Relaxed structures: Ga5AlAsSb5

In Ga5AlAsSb5, every Al atom was replaced by B or In. Each began in the structure of Ga5AlAsSb5, and the atoms and the lattice relaxed within its symmetry.

Ga5AlAsSb5 (Pmm2), relaxed in LDA (CP2K):
{"group": "Pmm2", "cell": {"a": 4.241, "b": 4.244, "c": 17.92}, "sites": [["Al", "1d", 0.5, 0.5, 0.5096], ["As", "1b", 0, 0.5, 0.5831], ["Ga", "1a", 0, 0, 0.3386], ["Ga", "1a", 0, 0, 0.6579], ["Ga", "1a", 0, 0, 0.9981], ["Ga", "1d", 0.5, 0.5, 0.1684], ["Ga", "1d", 0.5, 0.5, 0.8278], ["Sb", "1b", 0, 0.5, 0.2535], ["Sb", "1b", 0, 0.5, 0.913], ["Sb", "1c", 0.5, 0, 0.0833], ["Sb", "1c", 0.5, 0, 0.4238], ["Sb", "1c", 0.5, 0, 0.743]]}

Ga5BAsSb5 (Pmm2), relaxed in LDA (CP2K):
{"group": "Pmm2", "cell": {"a": 4.114, "b": 4.134, "c": 17.645}, "sites": [["As", "1c", 0.5, 0, 0.4337], ["B", "1d", 0.5, 0.5, 0.4922], ["Ga", "1a", 0, 0, 0.0017], ["Ga", "1a", 0, 0, 0.3561], ["Ga", "1a", 0, 0, 0.6472], ["Ga", "1d", 0.5, 0.5, 0.1791], ["Ga", "1d", 0.5, 0.5, 0.8242], ["Sb", "1b", 0, 0.5, 0.2676], ["Sb", "1b", 0, 0.5, 0.5587], ["Sb", "1b", 0, 0.5, 0.9131], ["Sb", "1c", 0.5, 0, 0.0905], ["Sb", "1c", 0.5, 0, 0.7358]]}

Ga5InAsSb5 (Pmm2), relaxed in PBEsol (VASP):
{"group": "Pmm2", "cell": {"a": 4.317, "b": 4.328, "c": 18.331}, "sites": [["As", "1c", 0.5, 0, 0.4068], ["Ga", "1a", 0, 0, 0.0019], ["Ga", "1a", 0, 0, 0.335], ["Ga", "1a", 0, 0, 0.6683], ["Ga", "1d", 0.5, 0.5, 0.1687], ["Ga", "1d", 0.5, 0.5, 0.8352], ["In", "1d", 0.5, 0.5, 0.4901], ["Sb", "1b", 0, 0.5, 0.252], ["Sb", "1b", 0, 0.5, 0.5858], ["Sb", "1b", 0, 0.5, 0.9187], ["Sb", "1c", 0.5, 0, 0.0854], ["Sb", "1c", 0.5, 0, 0.752]]}

Ga5InAsSb5 (Pmm2), relaxed in LDA (CP2K):
{"group": "Pmm2", "cell": {"a": 4.28, "b": 4.288, "c": 18.167}, "sites": [["As", "1c", 0.5, 0, 0.4068], ["Ga", "1a", 0, 0, 0.0019], ["Ga", "1a", 0, 0, 0.3348], ["Ga", "1a", 0, 0, 0.6684], ["Ga", "1d", 0.5, 0.5, 0.1686], ["Ga", "1d", 0.5, 0.5, 0.8352], ["In", "1d", 0.5, 0.5, 0.4904], ["Sb", "1b", 0, 0.5, 0.2518], ["Sb", "1b", 0, 0.5, 0.586], ["Sb", "1b", 0, 0.5, 0.9187], ["Sb", "1c", 0.5, 0, 0.0853], ["Sb", "1c", 0.5, 0, 0.7521]]}
